Crystal record: Ta2W3Mo2 (R3m)

This crystal was built from Ti2W3Mo2 (R3m; itself made from W by substitution) by replacing Ti by Ta.

Method
PBE: plane-wave DFT (VASP), gave the structure
PET-OMat-S: machine-learned potential, relaxed for itself

Computing times, on virtual CPUs of a shared server
Method | k-points | One run
PBE (VASP) | 9×9×9 | not given
r2SCAN (GPAW) | 9×9×9 | 10 min on 8 CPUs
PET-OMat-S | n/a | under 1 s on 1 CPU
One run is the wall time to compute the 7-atom cell from scratch, at fixed geometry with those k-points, plus any analysis of its bands, orbitals and charges, which differs between methods.

The density of states is a broadened average over interpolated bands, and can be 20% or more from the value at the Fermi level itself.

Structure
The crystal is trigonal (R3m). Its primitive cell in JSON:
{"lattice_angstrom": [[-2.2737, -3.9381, 0.0], [2.2737, -3.9381, 0.0], [-2.2737, 1.3127, 6.4655]], "species": ["Ta", "Ta", "Mo", "Mo", "W", "W", "W"], "fractional": [[0.2875, 0.4249, 0.1374], [0.5697, 0.8606, 0.2909], [0.0008, 0.9984, 0.9975], [0.4287, 0.1426, 0.7139], [0.1417, 0.7166, 0.5749], [0.7152, 0.5696, 0.8544], [0.8564, 0.2873, 0.4309]]}

Properties
Property | PBE | PET-OMat-S
Formation energy (eV/atom) | −0.090 | −0.092
Volume per atom (Å³) | 16.54 | 16.54
Bulk modulus (GPa) | n/a | 254
Density of states at E_F (states/eV per atom) | 0.41 | n/a

It has no band gap in PBE, and the states at the Fermi level are mainly W d, Mo d and Ta d.

Stability
At 0 K, PET-OMat-S finds no imaginary vibration in a supercell of 56 atoms.